Trigonal LiMgSeCl from first principles

The starting structure is a calculated one from the Alexandria database (agm005191229).

VASP relaxed the cell in r2SCAN, with PBE PAW potentials (Li_sv, Mg, Cl, Se), a 520 eV cutoff, Gaussian smearing of 0.02 eV. That geometry also served for the hybrid HSE06 (VASP). A copy was also relaxed with PBEsol (GPAW).

Computing times, on virtual CPUs of a shared Intel Xeon server
Method | k-points | One run
r2SCAN (VASP) | 8×8×8 | not given
PBEsol (GPAW) | 8×8×8 | 1.9 min on 2 CPUs
rSCAN (GPAW) | 8×8×8 | 6.2 min on 2 CPUs
TASK (GPAW) | 8×8×8 | 5.2 min on 2 CPUs
DD-PBE0 (VASP) | 5×5×5 | not given
HSE06 (VASP) | 4×4×4 | not given
RPA@r2SCAN (VASP) | n/a | not given
HSE06+BSE (VASP) | 8×8×8 | not given
One run is the wall time to compute the 4-atom cell from scratch, at fixed geometry with those k-points, plus any analysis of its bands, orbitals and charges, which differs between methods. One run of DD-PBE0 (VASP) leaves out the run for its permittivity. Semilocal runs correct the energies, forces and stresses of HSE06 (VASP) for a coarse k-mesh, and a single run's time leaves them out. The time of a method with +BSE in its name includes its semilocal bands and screening, but not the run whose gap it borrows. The RPA's time for a cell covers about twenty starts of its program, on the primitive cell and several k-meshes, which count as one run.

For the thermal conductivity, force constants were fitted to randomly displaced supercells, with k-meshes of their own, for the phonons' Boltzmann equation with three-phonon, four-phonon and isotope scattering. The crystal is perfect, ordered and at its 0 K volume, and conduction and scattering by electrons are left out. With r2SCAN or PBEsol, half of about 90 measured crystals came within a fifth and nine in ten within a factor of 2, not counting the softest and most anharmonic, for which no value is given. Where no program gave Born charges under r2SCAN, PBEsol's were used, which in eleven tests changed a value by up to 4%. A learned potential lacks long-range dipole forces, and is typically 10 to 25% from DFT. The HSE06 k-mesh is coarse, which can put its gap about 0.05 eV off.

The crystal is trigonal (R3m). Its primitive cell in extended XYZ format, in Å:
4
Lattice="2.0636 3.5742 0 -2.0636 3.5742 0 0 -2.3828 6.5298" pbc="T T T"
Li 0 4.766 6.526
Mg 0 2.383 3.294
Cl 0 2.383 5.75
Se 0 0 2.501

Property | r2SCAN | HSE06 | PBEsol
Band gap (eV) | 3.75 | 4.14 | 2.96
Formation energy (eV/atom) | −1.719 | n/a | −1.486
Volume per atom (Å³) | 24.08 | n/a | 24.05
Mean lattice thermal conductivity at 300 K (W/(m K)) | 5.12 | n/a | 4.95

In r2SCAN the gap is direct; the valence edge is mainly Se p; the conduction edge is mainly Se s, Mg s and Cl s. TASK in the program GPAW disagrees on the band gap, giving 5.72 eV. Excitons were added by the Bethe-Salpeter equation (HSE06+BSE, in VASP), on r2SCAN bands moved rigidly to the gap of HSE06. In tests, such excitons' binding energies lay 10 to 90% above those of published calculations. The ions are held still. In a polar crystal their screening weakens the real binding, at times severalfold if it is well under 1 eV. The equation's k-mesh and limited bands can put its refractive index 5% off, or 10% near the absorption edge. HSE06's gap is often 1 to 3 eV too narrow in a wide-gap crystal, and about 1 eV in a thin film, which puts the excitons too low by as much, and an index up to 15% too high. In HSE06+BSE, the lowest direct exciton's binding energy is 0.54 eV, the lowest bright exciton's energy is 3.60 eV and the mean refractive index at 589 nm is 2.09. The binding energy counts from the smallest direct gap, and that exciton is bright.

At 0 K, PBEsol finds no imaginary vibration at the zone centre. The RPA's numerical error is about 5 meV per atom in a crystal with a clear gap and 15 in one without, or at times three times that, so it doesn't resolve smaller differences. In RPA@r2SCAN (VASP), at the r2SCAN geometry, this crystal's formation energy from the elements is −1.746 eV/atom.